Relaxed structures: MgZnSSe

In MgZnSSe at 9 GPa, every Zn atom was replaced by Sn or Hg. Each began in the structure of MgZnSSe, and the atoms and the lattice relaxed at 9 GPa within its symmetry.

MgSnSSe (P2/m), at 9 GPa, relaxed in r2SCAN (our DFT code):
{"group": "P2/m", "cell": {"a": 6.672, "b": 3.863, "c": 6.681, "beta": 109.32}, "sites": [["Mg", "2n", 0.2615, 0.5, 0.7532], ["S", "1d", 0.5, 0, 0], ["S", "1h", 0.5, 0.5, 0.5], ["Se", "1b", 0, 0.5, 0], ["Se", "1c", 0, 0, 0.5], ["Sn", "2m", 0.2597, 0, 0.2537]]}

MgSnSSe (P2/m), at 9 GPa, relaxed in PBEsol (VASP):
{"group": "P2/m", "cell": {"a": 6.623, "b": 3.83, "c": 6.637, "beta": 109.27}, "sites": [["Mg", "2n", 0.2623, 0.5, 0.7536], ["S", "1d", 0.5, 0, 0], ["S", "1h", 0.5, 0.5, 0.5], ["Se", "1b", 0, 0.5, 0], ["Se", "1c", 0, 0, 0.5], ["Sn", "2m", 0.2602, 0, 0.2539]]}
